Computed properties of Ti3Rh (Pm-3n)

This crystal was modelled from Nb3Rh (Pm-3n) by replacing Nb by Ti.

r2SCAN: meta-GGA DFT (VASP), gave the structure
PBEsol: plane-wave DFT (VASP), relaxed for itself
PET-OMAD-S: machine-learned potential, relaxed for itself
LAK: meta-GGA DFT (VASP), relaxed for itself

Computing times, on virtual CPUs of a shared Intel Xeon server
Method | k-points | One run
r2SCAN (VASP) | 7×7×7 | not given
PBEsol (VASP) | 7×7×7 | not given
OFR2 (VASP) | 7×7×7 | not given
LAK (VASP) | 7×7×7 | not given
PET-OMAD-S | n/a | under 1 s on 1 CPU
PBEsol+DMFT (w2dynamics) | 10×10×10 | 9.9 min on 8 CPUs
One run is the wall time to compute the 8-atom cell from scratch, at fixed geometry with those k-points, plus any analysis of its bands, orbitals and charges, which differs between methods. DMFT's k-points and times are for primitive cells, which can have fewer atoms, and one run covers its bands and all the iterations of its loop.

The density of states is a broadened average over interpolated bands, and can be 20% or more from the value at the Fermi level itself.

The crystal is cubic (Pm-3n). Its primitive cell in POSCAR format:
Ti3Rh
1.0
5.0052 0 0
0 5.0052 0
0 0 5.0052
Ti Rh
6 2
Direct
0.25 0 0.5
0.75 0 0.5
0.5 0.75 0
0.5 0.25 0
0 0.5 0.75
0 0.5 0.25
0 0 0
0.5 0.5 0.5

Property | r2SCAN | PBEsol | PET-OMAD-S | LAK
Formation energy (eV/atom) | −0.437 | −0.432 | −0.450 | −0.382
Volume per atom (Å³) | 15.67 | 15.19 | 15.21 | 16.30
Density of states at E_F (states/eV per atom) | 1.38 | 1.47 | n/a | 1.34
Highest phonon at Γ (cm⁻¹) | n/a | 312 | 286 | n/a

It has no band gap in r2SCAN, and the states at the Fermi level are mainly Ti d. Dynamical mean-field theory (PBEsol+DMFT in w2dynamics; U = 4.5 eV and J = 0.67 eV on Rh d; U = 3.7 eV and J = 0.57 eV on Ti d) describes the paramagnet at 600 K. Such results depend on U and J. The paramagnet is a Fermi liquid. It has a mass enhancement of 1.2 and no large unscreened d moment.

At 0 K, PBEsol finds it unstable against strain.